TiNb2CN2 (Amm2)

TiNb2CN2 was derived from TaNb2CN2 (Amm2; itself made from NbN by substitution) by replacing Ta by Ti.

We optimised the atoms and lattice with plane-wave r2SCAN in our DFT code, keeping the symmetry. For comparison we relaxed it with PBEsol (our DFT code).

Computing times, on virtual CPUs of a shared AMD EPYC server
Method | k-points | One run
r2SCAN (our DFT code) | 14×9×9 | 99 s on 1 CPU
PBEsol (our DFT code) | 14×9×9 | 59 s on 1 CPU
rMS-RPBEl (VASP) | 14×9×9 | not given
LAK (VASP) | 14×9×9 | not given
HSE06 (our DFT code) | 11×7×7 | 2.6 min on 4 CPUs
HSE12s+SOC (our DFT code) | 11×7×7 | 6.8 min on 12 CPUs
One run is the wall time to compute the 6-atom cell from scratch, at fixed geometry with those k-points, plus any analysis of its bands, orbitals and charges, which differs between methods.

The formation energy's elemental references include diamond-cubic C. The plasma energy is the unscreened one, from the bands' slopes on the Fermi surface, which was sampled on a fine grid of its own, and not on the k-mesh. It is not the plasmon's energy, which is shifted by transitions between bands. Among metals that have been measured, Drude fits to optical data mostly come within 10% of such values for simple and noble metals. They are up to about 40% lower for transition metals and their compounds, and lower still for strongly correlated ones. The mean over directions is a root mean square. The product ρλ of resistivity and mean free path follows from the Fermi surface alone, which was sampled on a fine grid of its own, and not on the k-mesh. It assumes one mean free path λ for all electrons, and gives neither ρ nor λ by itself. The smaller it is, the less resistivity a thin film's or wire's surfaces add. As a guide to real films it is rough: among metals that have been measured, fits to resistivity against thickness match it for some, and are larger for most, at times tenfold. The mean over directions is a harmonic one.

The crystal is orthorhombic (Amm2). Its primitive cell in extended XYZ format, in Å:
6
Lattice="2.8091 0 0 0 4.4534 2.5744 0 -4.4534 2.5744" pbc="T T T"
C 0 0 1.715
N 0 -1.465 4.295
N 0 1.465 4.295
Nb 1.405 1.487 2.576
Nb 1.405 -1.487 2.576
Ti 1.405 0 5.138

At 0 K, PBEsol in the program VASP finds no imaginary vibration at the zone centre.

Property | r2SCAN | PBEsol
Formation energy (eV/atom) | −1.015 | −1.004
Volume per atom (Å³) | 10.74 | 10.52
Drude plasma energy (mean over directions), in eV | 3.99 | 4.01
Resistivity times mean free path, ρλ (mean over directions), in 10⁻¹⁶ Ω m² | 10.4 | 10.2

It has no band gap in r2SCAN, and the states at the Fermi level are mainly Nb d and Ti d. It has none in HSE06 or HSE12s+SOC either.